Computed properties of Ta2Nb3V (R-3m)

Ta2Nb3V was built from TaV2 (Fd-3m) by replacing 75% of the V by Nb in an ordered pattern.

Method
The geometry is from r2SCAN (our DFT code, 500 eV cutoff) under symmetry constraints. Values from the hybrid HSE06 (our DFT code), PBEsol (our DFT code) and the machine-learned potential PET-OMAD-S follow a separate relaxation.

Computing times, on virtual CPUs of a shared AMD EPYC server
Method | k-points | One run
r2SCAN (our DFT code) | 9×9×9 | 45 s on 1 CPU
PBEsol (our DFT code) | 9×9×9 | 44 s on 1 CPU
TPSS (VASP) | 9×9×9 | not given
r2SCAN-L (VASP) | 9×9×9 | not given
HSE06 (our DFT code) | 7×7×7 | 69 s on 4 CPUs
PET-OMAD-S | n/a | under 1 s on 1 CPU
One run is the wall time to compute the 6-atom cell from scratch, at fixed geometry with those k-points, plus any analysis of its bands, orbitals and charges, which differs between methods.

HSE06 tends to make a metal's bands too wide and its moments too large, so a GGA is often nearer to measurement. The density of states is a broadened average over interpolated bands, and can be 20% or more from the value at the Fermi level itself.

Structure
The crystal is trigonal, R-3m (No. 166, hexagonal axes), with a = 5.355 Å, c = 12.767 Å. Its sites are V 3a (0, 0, 0); Nb 9d (0, 1/2, 1/2); Ta 6c (0, 0, 0.3745).

Properties
Formation energy (eV/atom): r2SCAN gives 0.070, HSE06 gives 0.021, PBEsol gives 0.088, PET-OMAD-S gives 0.126
Volume per atom (Å³): r2SCAN gives 17.61, HSE06 gives 17.47, PBEsol gives 17.23, PET-OMAD-S gives 17.20
Bulk modulus (GPa): HSE06 gives 201, PBEsol gives 197, PET-OMAD-S gives 170
Density of states within 0.4 eV of E_F (states/eV per atom): r2SCAN gives 0.98, HSE06 gives 0.78, PBEsol gives 1.01
Shear modulus (GPa): HSE06 gives 58, PBEsol gives 60, PET-OMAD-S gives 34
Debye temperature from elasticity (K): HSE06 gives 298, PBEsol gives 302, PET-OMAD-S gives 228

It has no band gap in r2SCAN, and the states at the Fermi level are mainly Nb d, Ta d and V d. It has none in HSE06 either.

Stability
At 0 K, r2SCAN finds no imaginary vibration at the zone centre. In r2SCAN it is unstable against its elements.